Relaxed structures: WMo

Biaxial strain was applied to WMo in the (100) plane. Positive strain is tensile. The atoms and the rest of the lattice relaxed, so that the only stress is the imposed one.

WMo (Cmmm), relaxed in PBEsol (VASP):
{"group": "Cmmm", "cell": {"a": 3.145, "b": 4.447, "c": 4.443}, "sites": [["Mo", "2a", 0, 0, 0], ["W", "2c", 0, 0.5, 0.5]]}

WMo (Cmmm), +0.8% biaxial strain in the (100) plane, relaxed in PBEsol (VASP):
{"group": "Cmmm", "cell": {"a": 3.127, "b": 4.483, "c": 4.479}, "sites": [["Mo", "2a", 0, 0, 0], ["W", "2c", 0, 0.5, 0.5]]}

WMo (Cmmm), +0.8% biaxial strain in the (100) plane, relaxed in LDA (Quantum ESPRESSO):
{"group": "Cmmm", "cell": {"a": 3.105, "b": 4.452, "c": 4.45}, "sites": [["Mo", "2a", 0, 0, 0], ["W", "2c", 0, 0.5, 0.5]]}

WMo (Cmmm), +0.8% biaxial strain in the (100) plane, relaxed in r2SCAN (VASP):
{"group": "Cmmm", "cell": {"a": 3.146, "b": 4.513, "c": 4.507}, "sites": [["Mo", "2a", 0, 0, 0], ["W", "2c", 0, 0.5, 0.5]]}

WMo (Cmmm), +1.6% biaxial strain in the (100) plane, relaxed in PBEsol (VASP):
{"group": "Cmmm", "cell": {"a": 3.108, "b": 4.518, "c": 4.514}, "sites": [["Mo", "2a", 0, 0, 0], ["W", "2c", 0, 0.5, 0.5]]}

WMo (Cmmm), +1.6% biaxial strain in the (100) plane, relaxed in LDA (Quantum ESPRESSO):
{"group": "Cmmm", "cell": {"a": 3.087, "b": 4.487, "c": 4.486}, "sites": [["Mo", "2a", 0, 0, 0], ["W", "2c", 0, 0.5, 0.5]]}

WMo (Cmmm), +1.6% biaxial strain in the (100) plane, relaxed in r2SCAN (VASP):
{"group": "Cmmm", "cell": {"a": 3.129, "b": 4.549, "c": 4.543}, "sites": [["Mo", "2a", 0, 0, 0], ["W", "2c", 0, 0.5, 0.5]]}

WMo (Cmmm), +2.4% biaxial strain in the (100) plane, relaxed in PBEsol (VASP):
{"group": "Cmmm", "cell": {"a": 3.091, "b": 4.554, "c": 4.55}, "sites": [["Mo", "2a", 0, 0, 0], ["W", "2c", 0, 0.5, 0.5]]}

WMo (Cmmm), +2.4% biaxial strain in the (100) plane, relaxed in LDA (Quantum ESPRESSO):
{"group": "Cmmm", "cell": {"a": 3.07, "b": 4.523, "c": 4.521}, "sites": [["Mo", "2a", 0, 0, 0], ["W", "2c", 0, 0.5, 0.5]]}

WMo (Cmmm), +2.4% biaxial strain in the (100) plane, relaxed in r2SCAN (VASP):
{"group": "Cmmm", "cell": {"a": 3.113, "b": 4.585, "c": 4.578}, "sites": [["Mo", "2a", 0, 0, 0], ["W", "2c", 0, 0.5, 0.5]]}

WMo (Cmmm), +2.4% biaxial strain in the (100) plane, other dimensions held, relaxed in PBEsol (VASP):
{"group": "Cmmm", "cell": {"a": 3.145, "b": 4.554, "c": 4.55}, "sites": [["Mo", "2a", 0, 0, 0], ["W", "2c", 0, 0.5, 0.5]]}

WMo (Cmmm), +2.4% biaxial strain in the (100) plane, other dimensions held, relaxed in LDA (Quantum ESPRESSO):
{"group": "Cmmm", "cell": {"a": 3.124, "b": 4.523, "c": 4.521}, "sites": [["Mo", "2a", 0, 0, 0], ["W", "2c", 0, 0.5, 0.5]]}

WMo (Cmmm), +2.4% biaxial strain in the (100) plane, other dimensions held, relaxed in r2SCAN (VASP):
{"group": "Cmmm", "cell": {"a": 3.164, "b": 4.585, "c": 4.578}, "sites": [["Mo", "2a", 0, 0, 0], ["W", "2c", 0, 0.5, 0.5]]}
